Relaxed structures: Ta2Mo

Films of Ta2Mo with (001) faces were cut to different thicknesses. Each has the bulk's composition, and bare surfaces. Indices refer to the conventional cell of the ordered crystal (Fmmm). On the cubic axes of the simpler crystal in which Mo and Ta aren't told apart, (001) is of the type {110}. The in-plane lattice was held at the bulk's, and all atoms relaxed.

The (001) surface of Ta2Mo (Fmmm), 6.8 Å film, relaxed in PBE (VASP):
3
Lattice="2.8692 0 0 -1.036 2.6756 0 0 0 17.4138" pbc="T T F"
Ta 0 0 6.54
Mo 0.917 1.338 8.707
Ta 0 0 10.873

The (001) surface of Ta2Mo (Fmmm), 13.6 Å film, relaxed in PBE (VASP):
6
Lattice="2.8692 0 0 -1.036 2.6756 0 0 0 24.2072" pbc="T T F"
Ta 0 0 6.563
Mo 0.917 1.338 8.693
Ta 0 0 10.921
Ta 0.917 1.338 13.286
Mo 0 0 15.515
Ta 0.917 1.338 17.644

The (001) surface of Ta2Mo (Fmmm), 20.4 Å film, relaxed in PBE (VASP):
9
Lattice="2.8692 0 0 -1.036 2.6756 0 0 0 31.0007" pbc="T T F"
Ta 0 0 6.564
Mo 0.917 1.338 8.692
Ta 0 0 10.92
Ta 0.917 1.338 13.289
Mo 0 0 15.5
Ta 0.917 1.338 17.712
Ta 0 0 20.081
Mo 0.917 1.338 22.309
Ta 0 0 24.437
